Relaxed structures: BaHfNi4Al6

Biaxial strain was applied to BaHfNi4Al6 in the (0001) plane. Positive strain is tensile. The atoms and the rest of the lattice relaxed, so that the only stress is the imposed one.

BaHfNi4Al6 (P6/mmm), -2.4% biaxial strain in the (0001) plane, relaxed in PBEsol (VASP):
{"group": "P6/mmm", "cell": {"a": 5.145, "c": 8.053}, "sites": [["Al", "6i", 0, 0.5, 0.2585], ["Ba", "1a", 0, 0, 0], ["Hf", "1b", 0, 0, 0.5], ["Ni", "2c", "1/3", "2/3", 0], ["Ni", "2d", "1/3", "2/3", 0.5]]}

BaHfNi4Al6 (P6/mmm), -1.2% biaxial strain in the (0001) plane, relaxed in PBEsol (VASP):
{"group": "P6/mmm", "cell": {"a": 5.208, "c": 7.994}, "sites": [["Al", "6i", 0, 0.5, 0.2582], ["Ba", "1a", 0, 0, 0], ["Hf", "1b", 0, 0, 0.5], ["Ni", "2c", "1/3", "2/3", 0], ["Ni", "2d", "1/3", "2/3", 0.5]]}

BaHfNi4Al6 (P6/mmm), +1.2% biaxial strain in the (0001) plane, relaxed in PBEsol (VASP):
{"group": "P6/mmm", "cell": {"a": 5.335, "c": 7.865}, "sites": [["Al", "6i", 0, 0.5, 0.2579], ["Ba", "1a", 0, 0, 0], ["Hf", "1b", 0, 0, 0.5], ["Ni", "2c", "1/3", "2/3", 0], ["Ni", "2d", "1/3", "2/3", 0.5]]}

BaHfNi4Al6 (P6/mmm), +2.4% biaxial strain in the (0001) plane, relaxed in PBEsol (VASP):
{"group": "P6/mmm", "cell": {"a": 5.398, "c": 7.775}, "sites": [["Al", "6i", 0, 0.5, 0.2578], ["Ba", "1a", 0, 0, 0], ["Hf", "1b", 0, 0, 0.5], ["Ni", "2c", "1/3", "2/3", 0], ["Ni", "2d", "1/3", "2/3", 0.5]]}

BaHfNi4Al6 (P6/mmm), +2.4% biaxial strain in the (0001) plane, other dimensions held, relaxed in PBEsol (VASP):
{"group": "P6/mmm", "cell": {"a": 5.398, "c": 7.932}, "sites": [["Al", "6i", 0, 0.5, 0.2583], ["Ba", "1a", 0, 0, 0], ["Hf", "1b", 0, 0, 0.5], ["Ni", "2c", "1/3", "2/3", 0], ["Ni", "2d", "1/3", "2/3", 0.5]]}
